Relaxed structures: CdHg2Te3

Films of CdHg2Te3 with (010) faces were cut to different thicknesses. Each has the bulk's composition, and bare surfaces. Indices refer to the conventional cell of the ordered crystal (Cc). On the cubic axes of the simpler crystal in which Cd and Hg aren't told apart, (010) is of the type {110}. The in-plane lattice was held at the bulk's, and all atoms relaxed.

CdHg2Te3 (Cc), relaxed in r2SCAN:
{"group": "Cc", "cell": {"a": 8.044, "b": 13.928, "c": 8.048, "beta": 109.52}, "sites": [["Cd", "4a", 0.0004, 0.4167, 0], ["Hg", "4a", 0.0006, 0.0832, 0], ["Hg", "4a", 0.0011, 0.2502, 0.5005], ["Te", "4a", 0.3751, 0.4165, 0.1251], ["Te", "4a", 0.3762, 0.0829, 0.126], ["Te", "4a", 0.3763, 0.2498, 0.6255]]}

CdHg2Te3 (Cc), relaxed in PBEsol:
{"group": "Cc", "cell": {"a": 7.965, "b": 13.789, "c": 7.974, "beta": 109.52}, "sites": [["Cd", "4a", 0.0005, 0.4167, 0.9999], ["Hg", "4a", 0.0005, 0.0832, 0], ["Hg", "4a", 0.0011, 0.2502, 0.5004], ["Te", "4a", 0.3751, 0.4165, 0.1252], ["Te", "4a", 0.3761, 0.0829, 0.126], ["Te", "4a", 0.3764, 0.2497, 0.6255]]}

The (010) surface of CdHg2Te3 (Cc), 6.9 Å film, relaxed in r2SCAN:
12
Lattice="8.0488 -0.001 0 -2.6874 7.5813 0 0 0 17.6078" pbc="T T F"
Te 2.689 0.941 6.289
Te 5.365 4.725 6.288
Cd 2.902 3.628 7.007
Hg -2.452 7.41 7.011
Hg 3.735 0.197 8.804
Te 6.528 1.066 8.805
Hg 6.416 3.987 8.804
Te 1.16 4.857 8.803
Hg 2.916 3.619 10.597
Cd -2.466 7.419 10.6
Te 2.684 0.935 11.319
Te 5.37 4.731 11.319

The (010) surface of CdHg2Te3 (Cc), 6.9 Å film, relaxed in PBEsol:
12
Lattice="7.9738 -0.0002 0 -2.6616 7.507 0 0 0 17.6078" pbc="T T F"
Te 2.665 0.933 6.312
Te 5.315 4.677 6.312
Cd 2.875 3.594 7.037
Hg -2.43 7.339 7.027
Hg 3.712 0.187 8.804
Te 6.456 1.063 8.799
Hg 6.369 3.94 8.804
Te 1.138 4.817 8.808
Hg 2.888 3.586 10.581
Cd -2.442 7.347 10.571
Te 2.658 0.924 11.295
Te 5.321 4.686 11.296

The (010) surface of CdHg2Te3 (Cc), 13.8 Å film, relaxed in r2SCAN:
24
Lattice="8.0488 -0.001 0 -2.6874 7.5813 0 0 0 24.5027" pbc="T T F"
Te 2.672 0.955 6.208
Te 5.341 4.739 6.197
Cd 2.969 3.581 7.112
Hg -2.396 7.37 7.083
Hg 3.935 0.038 8.524
Hg 6.641 3.846 8.501
Te 6.609 1.008 8.881
Te 1.248 4.794 8.916
Te 2.625 0.975 10.99
Te 5.297 4.784 10.957
Cd 7.995 0.043 11.219
Hg 2.647 3.8 11.311
Hg 6.672 3.8 13.192
Cd 3.97 0.044 13.284
Te 6.649 0.974 13.513
Te 1.273 4.785 13.546
Te 2.585 1.009 15.621
Te 5.272 4.794 15.587
Hg 7.959 0.037 15.979
Hg 2.617 3.846 16.002
Cd -1.056 3.581 17.391
Hg 1.628 7.369 17.42
Te 6.696 0.954 18.295
Te 1.316 4.739 18.306

The (010) surface of CdHg2Te3 (Cc), 13.8 Å film, relaxed in PBEsol:
24
Lattice="7.9738 -0.0002 0 -2.6616 7.507 0 0 0 24.5027" pbc="T T F"
Te 2.659 0.938 6.272
Te 5.302 4.683 6.262
Hg -2.37 7.295 7.127
Cd 2.942 3.546 7.156
Hg 3.896 0.053 8.594
Hg 6.56 3.809 8.578
Te 6.549 0.997 8.914
Te 1.228 4.753 8.937
Te 2.603 0.966 11.013
Te 5.254 4.732 10.989
Cd 7.924 0.038 11.216
Hg 2.615 3.774 11.268
Hg 6.602 3.774 13.234
Cd 3.937 0.039 13.287
Te 6.59 0.966 13.489
Te 1.267 4.733 13.514
Te 2.562 0.997 15.588
Te 5.215 4.752 15.566
Hg 7.883 0.053 15.909
Hg 2.573 3.809 15.925
Cd -1.045 3.546 17.347
Hg 1.617 7.295 17.376
Te 6.646 0.938 18.231
Te 1.315 4.683 18.24

The (010) surface of CdHg2Te3 (Cc), 20.7 Å film, relaxed in r2SCAN:
36
Lattice="8.0488 -0.001 0 -2.6874 7.5813 0 0 0 31.3976" pbc="T T F"
Te 2.718 0.92 6.185
Te 5.39 4.704 6.179
Cd 2.998 3.559 7.042
Hg -2.364 7.347 7.022
Hg 6.62 3.843 8.543
Hg 3.933 0.053 8.553
Te 6.633 0.99 8.809
Te 1.261 4.783 8.82
Te 2.655 0.956 11.007
Te 5.335 4.757 10.991
Cd 8.021 0.021 11.112
Hg 2.658 3.8 11.149
Cd 3.975 0.037 13.349
Hg 6.644 3.825 13.331
Te 6.654 0.975 13.389
Te 1.283 4.776 13.409
Hg 8.02 0.011 15.692
Te 2.651 0.961 15.699
Hg 2.652 3.802 15.706
Te 5.331 4.751 15.699
Te 6.651 0.984 17.988
Cd 6.656 3.828 18.049
Te 1.286 4.766 18.008
Hg 3.963 0.035 18.066
Hg 8.026 0.008 20.248
Cd 2.653 3.812 20.286
Te 2.654 0.967 20.406
Te 5.336 4.746 20.39
Te 6.629 0.992 22.577
Te 1.265 4.781 22.589
Hg 6.614 3.843 22.844
Hg 3.939 0.053 22.855
Hg 3.004 3.555 24.375
Cd -2.37 7.35 24.356
Te 2.709 0.914 25.219
Te 5.399 4.71 25.213

The (010) surface of CdHg2Te3 (Cc), 20.7 Å film, relaxed in PBEsol:
36
Lattice="7.9738 -0.0002 0 -2.6616 7.507 0 0 0 31.3976" pbc="T T F"
Te 2.697 0.91 6.281
Te 5.342 4.655 6.275
Cd 2.966 3.528 7.129
Hg -2.344 7.277 7.104
Hg 3.898 0.057 8.641
Hg 6.552 3.807 8.633
Te 6.568 0.983 8.881
Te 1.241 4.742 8.89
Te 5.286 4.709 11.046
Te 2.629 0.948 11.057
Cd 7.948 0.018 11.155
Hg 2.632 3.766 11.179
Cd 3.94 0.034 13.373
Te 6.593 0.964 13.412
Hg 6.592 3.784 13.363
Te 1.276 4.727 13.43
Hg 7.947 0.011 15.692
Te 2.627 0.951 15.697
Hg 2.629 3.765 15.706
Te 5.283 4.704 15.7
Hg 3.936 0.031 18.034
Te 6.593 0.974 17.968
Cd 6.596 3.788 18.024
Te 1.275 4.717 17.986
Hg 7.949 0.012 20.219
Cd 2.63 3.772 20.243
Te 5.286 4.702 20.341
Te 2.63 0.956 20.351
Te 6.559 0.988 22.507
Te 1.251 4.737 22.516
Hg 3.896 0.053 22.764
Hg 6.554 3.811 22.756
Hg 2.974 3.523 24.293
Cd -2.351 7.281 24.269
Te 2.686 0.902 25.122
Te 5.353 4.664 25.116
